Crystal record: LaVRe2Si (C2/m)

The starting structure is that of LaRe2Si2 (Imma), with the Si on one of its sites replaced by V.

Method
VASP relaxed the atoms and the lattice in PBE, with PBE PAW potentials (Si, V_pv, La, Re), a 520 eV cutoff, Gaussian smearing of 0.1 eV and 6×3×6 k-points along the computed cell's own vectors. The spins are collinear and spin–orbit coupling is left out, so no moment has an orbital part. An atom's moment is the part within a sphere round it, so the atoms' moments needn't add up to the cell's. In a test, such moments on V to Ni lay typically 0.2 to 0.4 μB from measured ordered moments. In a test, a search of spin orders like the one below ended with antiparallel spins for three in four known antiferromagnets, and with parallel ones for seven in eight ferromagnets.

Computing times, on virtual CPUs of a shared server
Method | k-points | Work | Runs | Total CPU time
PBE (VASP) | 6×3×6 | 1 cell of 20 atoms, relaxed | 13 | 17 h
A total includes any relaxation, mostly from another method's geometry, and further runs for band edges, spin states, other properties or references, whose cells and meshes can differ.

A machine-learned potential finds that the relaxed structure, once disturbed, distorts and gains about 30 meV per atom or more. The relaxed crystal lies within 0.1 Å of the higher symmetry Imma. In a test of crystals so near a higher symmetry, about one in twenty had stopped over 1 meV per atom short of its minimum. The PBE formation energy is against the pure elements, each relaxed by the same method, and has no fitted corrections. In a test on known compounds, such values lay typically 0.05 eV per atom from measured enthalpies, and over 0.18 in one case of ten. It doesn't show whether the crystal is stable against other compounds.

Structure
The crystal is monoclinic (C2/m). Its 20-atom cell in POSCAR format:
LaVRe2Si
1.0
-4.1645 0 0
0 8.3097 -0.0018
2.0823 -2.0751 -11.0964
Si V La Re
4 4 4 8
Direct
0.396 0.3232 0.792
0.604 0.1768 0.208
0.396 0.8232 0.792
0.604 0.6768 0.208
0.7318 0.2423 0.4636
0.2682 0.2577 0.5364
0.7318 0.7423 0.4636
0.2682 0.7577 0.5364
0.8464 0.0487 0.6927
0.1536 0.4513 0.3073
0.8464 0.5487 0.6927
0.1536 0.9513 0.3073
0.5378 0.3938 0.0755
0.9667 0.3584 0.9334
0.4622 0.1062 0.9245
0.0333 0.1416 0.0666
0.5378 0.8938 0.0755
0.9667 0.8584 0.9334
0.4622 0.6062 0.9245
0.0333 0.6416 0.0666

Spin moments in μB, in the same order of atoms:
PBE: 0.01 −0.01 −0.01 0.01 1.25 −1.25 −1.25 1.25 0.00 0.00 0.00 0.00 0.01 0.02 −0.01 −0.02 −0.01 −0.02 0.01 0.02

Results
Net spin moment of the 20-atom cell: PBE gives 0.00 μB
Formation energy: PBE gives −0.085 eV/atom
Volume: PBE gives 19.20 Å³ per atom

In PBE the state given has antiparallel spins that cancel, and no gap or one of under 0.1 eV. Its spins started with sizes of 2.5 μB on V. The cell was doubled to hold this order. The crystal was first relaxed from a start with parallel spins, and two other patterns of signs were then tried at that geometry. The lower lay 28 meV per atom of V below the first state, so it was relaxed in its turn and is the one given. The first had parallel spins, with a net moment of 3.38 μB for this cell. An order that wasn't tried may lie lower. The relaxation kept the symmetry of the atoms and their starting spins. Any distortions of under 0.02 Å were then averaged out. The crystal started in the space group Imma and ended in C2/m. That change may belong to this one state at 0 K, and need not be seen in a sample.